Relaxed structures: HfTi6N7

Biaxial strain was applied to HfTi6N7 in the (001) plane. Positive strain is tensile. The atoms and the rest of the lattice relaxed, so that the only stress is the imposed one.

HfTi6N7 (I4/mmm), relaxed in PBEsol (Quantum ESPRESSO):
{"group": "I4/mmm", "cell": {"a": 3.013, "c": 29.805}, "sites": [["Hf", "2a", 0, 0, 0], ["N", "2b", 0, 0, 0.5], ["N", "4e", 0, 0, 0.074], ["N", "4e", 0, 0, 0.215], ["N", "4e", 0, 0, 0.3552], ["Ti", "4e", 0, 0, 0.1445], ["Ti", "4e", 0, 0, 0.2853], ["Ti", "4e", 0, 0, 0.4241]]}

HfTi6N7 (I4/mmm), relaxed in LDA (VASP):
{"group": "I4/mmm", "cell": {"a": 2.994, "c": 29.618}, "sites": [["Hf", "2a", 0, 0, 0], ["N", "2b", 0, 0, 0.5], ["N", "4e", 0, 0, 0.0739], ["N", "4e", 0, 0, 0.215], ["N", "4e", 0, 0, 0.3553], ["Ti", "4e", 0, 0, 0.1445], ["Ti", "4e", 0, 0, 0.2853], ["Ti", "4e", 0, 0, 0.4244]]}

HfTi6N7 (I4/mmm), -2% biaxial strain in the (001) plane, relaxed in r2SCAN (VASP):
{"group": "I4/mmm", "cell": {"a": 2.974, "c": 30.315}, "sites": [["Hf", "2a", 0, 0, 0], ["N", "2b", 0, 0, 0.5], ["N", "4e", 0, 0, 0.0734], ["N", "4e", 0, 0, 0.2149], ["N", "4e", 0, 0, 0.3551], ["Ti", "4e", 0, 0, 0.1442], ["Ti", "4e", 0, 0, 0.2853], ["Ti", "4e", 0, 0, 0.4238]]}

HfTi6N7 (I4/mmm), -2% biaxial strain in the (001) plane, relaxed in PBEsol (Quantum ESPRESSO):
{"group": "I4/mmm", "cell": {"a": 2.952, "c": 30.041}, "sites": [["Hf", "2a", 0, 0, 0], ["N", "2b", 0, 0, 0.5], ["N", "4e", 0, 0, 0.0739], ["N", "4e", 0, 0, 0.2149], ["N", "4e", 0, 0, 0.3551], ["Ti", "4e", 0, 0, 0.1445], ["Ti", "4e", 0, 0, 0.2852], ["Ti", "4e", 0, 0, 0.424]]}

HfTi6N7 (I4/mmm), -1% biaxial strain in the (001) plane, relaxed in r2SCAN (VASP):
{"group": "I4/mmm", "cell": {"a": 3.004, "c": 30.179}, "sites": [["Hf", "2a", 0, 0, 0], ["N", "2b", 0, 0, 0.5], ["N", "4e", 0, 0, 0.0735], ["N", "4e", 0, 0, 0.215], ["N", "4e", 0, 0, 0.3552], ["Ti", "4e", 0, 0, 0.1443], ["Ti", "4e", 0, 0, 0.2854], ["Ti", "4e", 0, 0, 0.4239]]}

HfTi6N7 (I4/mmm), -1% biaxial strain in the (001) plane, relaxed in PBEsol (Quantum ESPRESSO):
{"group": "I4/mmm", "cell": {"a": 2.983, "c": 29.923}, "sites": [["Hf", "2a", 0, 0, 0], ["N", "2b", 0, 0, 0.5], ["N", "4e", 0, 0, 0.074], ["N", "4e", 0, 0, 0.215], ["N", "4e", 0, 0, 0.3552], ["Ti", "4e", 0, 0, 0.1445], ["Ti", "4e", 0, 0, 0.2852], ["Ti", "4e", 0, 0, 0.4241]]}

HfTi6N7 (I4/mmm), +1% biaxial strain in the (001) plane, relaxed in r2SCAN (VASP):
{"group": "I4/mmm", "cell": {"a": 3.065, "c": 29.904}, "sites": [["Hf", "2a", 0, 0, 0], ["N", "2b", 0, 0, 0.5], ["N", "4e", 0, 0, 0.0736], ["N", "4e", 0, 0, 0.2151], ["N", "4e", 0, 0, 0.3552], ["Ti", "4e", 0, 0, 0.1444], ["Ti", "4e", 0, 0, 0.2855], ["Ti", "4e", 0, 0, 0.4239]]}

HfTi6N7 (I4/mmm), +1% biaxial strain in the (001) plane, relaxed in PBEsol (Quantum ESPRESSO):
{"group": "I4/mmm", "cell": {"a": 3.043, "c": 29.681}, "sites": [["Hf", "2a", 0, 0, 0], ["N", "2b", 0, 0, 0.5], ["N", "4e", 0, 0, 0.0741], ["N", "4e", 0, 0, 0.215], ["N", "4e", 0, 0, 0.3552], ["Ti", "4e", 0, 0, 0.1446], ["Ti", "4e", 0, 0, 0.2854], ["Ti", "4e", 0, 0, 0.4241]]}

HfTi6N7 (I4/mmm), +2% biaxial strain in the (001) plane, relaxed in r2SCAN (VASP):
{"group": "I4/mmm", "cell": {"a": 3.095, "c": 29.772}, "sites": [["Hf", "2a", 0, 0, 0], ["N", "2b", 0, 0, 0.5], ["N", "4e", 0, 0, 0.0737], ["N", "4e", 0, 0, 0.2151], ["N", "4e", 0, 0, 0.3552], ["Ti", "4e", 0, 0, 0.1445], ["Ti", "4e", 0, 0, 0.2855], ["Ti", "4e", 0, 0, 0.424]]}

HfTi6N7 (I4/mmm), +2% biaxial strain in the (001) plane, relaxed in PBEsol (Quantum ESPRESSO):
{"group": "I4/mmm", "cell": {"a": 3.073, "c": 29.565}, "sites": [["Hf", "2a", 0, 0, 0], ["N", "2b", 0, 0, 0.5], ["N", "4e", 0, 0, 0.0741], ["N", "4e", 0, 0, 0.2151], ["N", "4e", 0, 0, 0.3553], ["Ti", "4e", 0, 0, 0.1446], ["Ti", "4e", 0, 0, 0.2854], ["Ti", "4e", 0, 0, 0.4241]]}

HfTi6N7 (I4/mmm), +2% biaxial strain in the (001) plane, relaxed in LDA (VASP):
{"group": "I4/mmm", "cell": {"a": 3.053, "c": 29.384}, "sites": [["Hf", "2a", 0, 0, 0], ["N", "2b", 0, 0, 0.5], ["N", "4e", 0, 0, 0.074], ["N", "4e", 0, 0, 0.215], ["N", "4e", 0, 0, 0.3553], ["Ti", "4e", 0, 0, 0.1445], ["Ti", "4e", 0, 0, 0.2854], ["Ti", "4e", 0, 0, 0.4244]]}

HfTi6N7 (I4/mmm), +2% biaxial strain in the (001) plane, other dimensions held, relaxed in r2SCAN (VASP):
{"group": "I4/mmm", "cell": {"a": 3.095, "c": 30.04}, "sites": [["Hf", "2a", 0, 0, 0], ["N", "2b", 0, 0, 0.5], ["N", "4e", 0, 0, 0.0736], ["N", "4e", 0, 0, 0.2151], ["N", "4e", 0, 0, 0.3551], ["Ti", "4e", 0, 0, 0.1445], ["Ti", "4e", 0, 0, 0.2855], ["Ti", "4e", 0, 0, 0.4236]]}

HfTi6N7 (I4/mmm), +2% biaxial strain in the (001) plane, other dimensions held, relaxed in PBEsol (Quantum ESPRESSO):
{"group": "I4/mmm", "cell": {"a": 3.073, "c": 29.803}, "sites": [["Hf", "2a", 0, 0, 0], ["N", "2b", 0, 0, 0.5], ["N", "4e", 0, 0, 0.0741], ["N", "4e", 0, 0, 0.2151], ["N", "4e", 0, 0, 0.3552], ["Ti", "4e", 0, 0, 0.1447], ["Ti", "4e", 0, 0, 0.2854], ["Ti", "4e", 0, 0, 0.4239]]}
